Relaxed structures: VNCl

In VNCl at 6 GPa, every Cl atom was replaced by Br or I. Each began in the structure of VNCl, and the atoms and the lattice relaxed at 6 GPa within its symmetry.

VNBr (Cmmm), at 6 GPa, spin-polarized, relaxed in PBE:
{"group": "Cmmm", "cell": {"a": 6.306, "b": 9.116, "c": 3.024}, "sites": [["Br", "4j", 0, 0.217, 0.5], ["N", "4g", 0.2023, 0.5, 0], ["V", "2a", 0, 0, 0], ["V", "2c", 0, 0.5, 0.5]]}

VNI (Cmmm), at 6 GPa, spin-polarized, relaxed in PBE:
{"group": "Cmmm", "cell": {"a": 6.403, "b": 9.858, "c": 3.108}, "sites": [["I", "4j", 0, 0.2219, 0.5], ["N", "4g", 0.2025, 0.5, 0], ["V", "2a", 0, 0, 0], ["V", "2c", 0, 0.5, 0.5]]}
